Monoclinic GaSbO4 from first principles

GaSbO4 was derived from GaNbO4 (C2) by replacing Nb by Sb.

The geometry is from r2SCAN (VASP, 520 eV cutoff) under symmetry constraints. Single-point runs followed with the hybrid HSE06 (VASP). Values from PBEsol (VASP) and the machine-learned potential PET-OMat-S follow a separate relaxation.

Computing times, on virtual CPUs of a shared Intel Xeon server
Method | k-points | One run
r2SCAN (VASP) | 7×7×4 | 5.5 min on 2 CPUs
PBEsol (VASP) | 7×7×4 | 2.5 min on 2 CPUs
OFR2 (VASP) | 7×7×4 | 4.8 min on 1 CPU
SCAN (VASP) | 7×7×4 | 13 min on 1 CPU
HSE06 (VASP) | 4×4×2 | 9.5 min on 16 CPUs
PET-OMat-S | n/a | under 1 s on 1 CPU
One run is the wall time to compute the 12-atom cell from scratch, at fixed geometry with those k-points, plus any analysis of its bands, orbitals and charges, which differs between methods.

Spin-orbit coupling is left out of the properties listed below, though the crystal holds Sb.

data_GaSbO4
_symmetry_space_group_name_H-M 'C2/m'
_symmetry_Int_Tables_number 12
_cell_length_a 12.42
_cell_length_b 3.869
_cell_length_c 6.508
_cell_angle_alpha 90
_cell_angle_beta 107.21
_cell_angle_gamma 90
loop_
_atom_site_label
_atom_site_fract_x
_atom_site_fract_y
_atom_site_fract_z
O1 0.0604 0 0.3815
O2 0.1261 0 0.007
O3 0.3624 0 0.3023
O4 0.2593 0 0.6531
Ga1 0.1966 0 0.295
Sb1 0.1064 0 0.7129

Ga has 6 O at 1.82 to 2.23 Å; Sb has 6 O at 1.86 to 2.06 Å.

Property | Method and value
Band gap (eV) | r2SCAN gives 2.10, HSE06 gives 3.22, PBEsol gives 1.31
Formation energy (eV/atom) | r2SCAN gives −1.722, PBEsol gives −1.599
Volume per atom (Å³) | r2SCAN gives 12.45, PBEsol gives 12.56, PET-OMat-S gives 12.94
Bulk modulus (GPa) | PET-OMat-S gives 147
Harmonic-mean electron mass (m_e) | r2SCAN gives 0.255, PBEsol gives 0.225

In r2SCAN the gap is indirect; the valence edge is mainly O p; the conduction edge is mainly Sb s, O s and Ga s.

A sample of this composition has been made, with a cell that fits P42/mnm (quoted by Hiroi, 2015).

At 0 K, PET-OMat-S finds no imaginary vibration at the zone centre.